Relaxed structures: MoWS4

Biaxial strain was applied to MoWS4 in the (100) plane. Positive strain is tensile. Indices refer to the conventional cell of the ordered crystal (C2/m). On the hexagonal axes of the simpler crystal in which Mo and W aren't told apart, (100) is of the type {0001}. The atoms and the rest of the lattice relaxed, so that the only stress is the imposed one.

MoWS4 (C2/m), -1% biaxial strain in the (100) plane, relaxed in PBE+D3(BJ) (VASP):
{"group": "C2/m", "cell": {"a": 24.872, "b": 3.12, "c": 5.405, "beta": 102.55}, "sites": [["Mo", "4i", 0.125, 0, 0.7926], ["S", "4i", 0.0599, 0.5, 0.8933], ["S", "4i", 0.0599, 0, 0.3936], ["S", "4i", 0.1901, 0.5, 0.0234], ["S", "4i", 0.1901, 0, 0.5239], ["W", "4i", 0.125, 0.5, 0.2909]]}

MoWS4 (C2/m), -0.5% biaxial strain in the (100) plane, relaxed in PBE+D3(BJ) (VASP):
{"group": "C2/m", "cell": {"a": 24.837, "b": 3.136, "c": 5.432, "beta": 102.63}, "sites": [["Mo", "4i", 0.125, 0, 0.7926], ["S", "4i", 0.06, 0.5, 0.8934], ["S", "4i", 0.06, 0, 0.3936], ["S", "4i", 0.19, 0, 0.5237], ["S", "4i", 0.19, 0.5, 0.0233], ["W", "4i", 0.125, 0.5, 0.2909]]}

MoWS4 (C2/m), +0.5% biaxial strain in the (100) plane, relaxed in PBE+D3(BJ) (VASP):
{"group": "C2/m", "cell": {"a": 24.771, "b": 3.167, "c": 5.487, "beta": 102.8}, "sites": [["Mo", "4i", 0.125, 0, 0.4574], ["S", "4i", 0.0602, 0.5, 0.2267], ["S", "4i", 0.0603, 0, 0.727], ["S", "4i", 0.1897, 0, 0.8563], ["S", "4i", 0.1898, 0.5, 0.3564], ["W", "4i", 0.125, 0.5, 0.9593]]}

MoWS4 (C2/m), +1% biaxial strain in the (100) plane, relaxed in PBE+D3(BJ) (VASP):
{"group": "C2/m", "cell": {"a": 24.739, "b": 3.183, "c": 5.514, "beta": 102.87}, "sites": [["Mo", "4i", 0.125, 0, 0.7927], ["S", "4i", 0.0604, 0.5, 0.894], ["S", "4i", 0.0604, 0, 0.3937], ["S", "4i", 0.1896, 0, 0.523], ["S", "4i", 0.1896, 0.5, 0.0231], ["W", "4i", 0.125, 0.5, 0.2907]]}

MoWS4 (C2/m), +1% biaxial strain in the (100) plane, other dimensions held, relaxed in PBE+D3(BJ) (VASP):
{"group": "C2/m", "cell": {"a": 24.815, "b": 3.183, "c": 5.514, "beta": 102.84}, "sites": [["Mo", "4i", 0.125, 0, 0.7927], ["S", "4i", 0.0606, 0.5, 0.8942], ["S", "4i", 0.0606, 0, 0.3939], ["S", "4i", 0.1894, 0, 0.5228], ["S", "4i", 0.1895, 0.5, 0.023], ["W", "4i", 0.125, 0.5, 0.2907]]}
